Relaxed structures: VS2

In a sheet of VS2, every S atom was replaced by O, Se or Te. Each began in the structure of VS2, and the atoms and the in-plane lattice relaxed within its symmetry.

A sheet of VO2, spin-polarized, unstable to distortion according to a learned potential, relaxed in PBEsol (GPAW):
3
Lattice="2.8569 0 0 -1.4285 2.4742 0 0 0 15.3989" pbc="T T F"
O 0 1.649 6.696
V 0 0 7.699
O 1.428 0.825 8.703

A sheet of VSe2, held on the lattice of VS2, relaxed in PBEsol (GPAW):
3
Lattice="3.128 0 0 -1.564 2.7089 0 0 0 15.9328" pbc="T T F"
Se 0 1.806 6.324
V 0 0 7.966
Se 1.564 0.903 9.608
